Relaxed structures: SrZnRhSn2

Films of SrZnRhSn2 with (100) faces were cut to different thicknesses. Each has the bulk's composition, and bare surfaces. Indices refer to the conventional cell of the ordered crystal (P4/nmm). The in-plane lattice was held at the bulk's, and all atoms relaxed.

SrZnRhSn2 (P4/nmm), relaxed in PBEsol (VASP):
{"group": "P4/nmm", "origin": 2, "cell": {"a": 4.575, "c": 10.869}, "sites": [["Rh", "2c", 0.25, 0.25, 0.3803], ["Sn", "2b", 0.25, 0.75, 0.5], ["Sn", "2c", 0.25, 0.25, 0.1428], ["Sr", "2c", 0.25, 0.25, 0.7507], ["Zn", "2a", 0.25, 0.75, 0]]}

The (100) surface of SrZnRhSn2 (P4/nmm), 4.6 Å film, relaxed in r2SCAN (VASP):
10
Lattice="4.6115 0 0 0 10.9579 0 0 0 15.2875" pbc="T T F"
Sn 0 6.03 5.937
Sr 2.306 3.3 6.295
Sn 2.306 9.011 6.745
Zn 0 10.563 7.123
Rh 2.306 6.415 7.171
Rh 0 4.543 8.117
Zn 2.306 0.395 8.165
Sn 0 1.947 8.542
Sr 0 7.658 8.992
Sn 2.306 4.928 9.35

The (100) surface of SrZnRhSn2 (P4/nmm), 4.6 Å film, relaxed in PBEsol (VASP):
10
Lattice="4.5746 0 0 0 10.8692 0 0 0 15.2875" pbc="T T F"
Sn 0 6.05 5.929
Sr 2.287 3.312 6.305
Sn 2.287 8.915 6.716
Rh 2.287 6.344 7.203
Zn 0 10.446 7.186
Zn 2.287 0.423 8.102
Rh 0 4.526 8.084
Sn 0 1.954 8.571
Sr 0 7.557 8.982
Sn 2.287 4.819 9.358

The (100) surface of SrZnRhSn2 (P4/nmm), 6.9 Å film, relaxed in r2SCAN (VASP):
15
Lattice="4.6115 0 0 0 10.9579 0 0 0 17.5749" pbc="T T F"
Sn 0 5.58 6.377
Sn 2.306 9.384 6.377
Rh 2.306 6.779 6.495
Sr 2.306 2.87 6.669
Zn 0 10.726 6.75
Sn 0 1.606 8.787
Rh 0 4.232 8.787
Sn 2.306 5.584 8.787
Sr 0 8.156 8.787
Zn 2.306 10.845 8.787
Zn 0 10.726 10.825
Sr 2.306 2.87 10.906
Rh 2.306 6.779 11.08
Sn 0 5.58 11.198
Sn 2.306 9.384 11.198

The (100) surface of SrZnRhSn2 (P4/nmm), 6.9 Å film, relaxed in PBEsol (VASP):
15
Lattice="4.5746 0 0 0 10.8692 0 0 0 17.5749" pbc="T T F"
Sn 0 5.528 6.383
Sn 2.287 9.296 6.39
Rh 2.287 6.718 6.498
Sr 2.287 2.867 6.703
Zn 0 10.646 6.767
Sn 0 1.589 8.787
Rh 0 4.196 8.787
Sn 2.287 5.543 8.787
Sr 0 8.09 8.787
Zn 2.287 10.754 8.787
Zn 0 10.646 10.808
Sr 2.287 2.867 10.872
Rh 2.287 6.718 11.077
Sn 0 5.528 11.192
Sn 2.287 9.296 11.185

The (100) surface of SrZnRhSn2 (P4/nmm), 9.1 Å film, relaxed in r2SCAN (VASP):
20
Lattice="4.6115 0 0 0 10.9579 0 0 0 19.8624" pbc="T T F"
Sn 0 5.698 6.285
Sn 2.306 9.431 6.371
Sr 2.306 2.858 6.622
Rh 2.306 6.836 6.622
Zn 0 10.802 6.611
Rh 0 4.222 8.627
Sn 0 1.583 8.719
Sr 0 8.21 8.816
Zn 2.306 10.879 8.791
Sn 2.306 5.539 8.852
Sr 2.306 2.748 11.047
Sn 0 5.419 11.01
Zn 0 0.079 11.072
Sn 2.306 9.375 11.143
Rh 2.306 6.736 11.236
Rh 0 4.122 13.24
Sr 0 8.1 13.24
Zn 2.306 0.156 13.251
Sn 0 1.527 13.491
Sn 2.306 5.26 13.577

The (100) surface of SrZnRhSn2 (P4/nmm), 9.1 Å film, relaxed in PBEsol (VASP):
20
Lattice="4.5746 0 0 0 10.8692 0 0 0 19.8624" pbc="T T F"
Sn 0 5.647 6.303
Sn 2.287 9.36 6.37
Rh 2.287 6.789 6.636
Zn 0 10.737 6.635
Sr 2.287 2.84 6.676
Rh 0 4.182 8.625
Sn 0 1.569 8.757
Sr 0 8.14 8.807
Zn 2.287 10.8 8.783
Sn 2.287 5.503 8.859
Sn 0 5.367 11.003
Zn 0 0.069 11.079
Sr 2.287 2.729 11.055
Sn 2.287 9.3 11.105
Rh 2.287 6.687 11.237
Zn 2.287 0.133 13.227
Rh 0 4.08 13.227
Sr 0 8.03 13.186
Sn 0 1.509 13.492
Sn 2.287 5.222 13.559
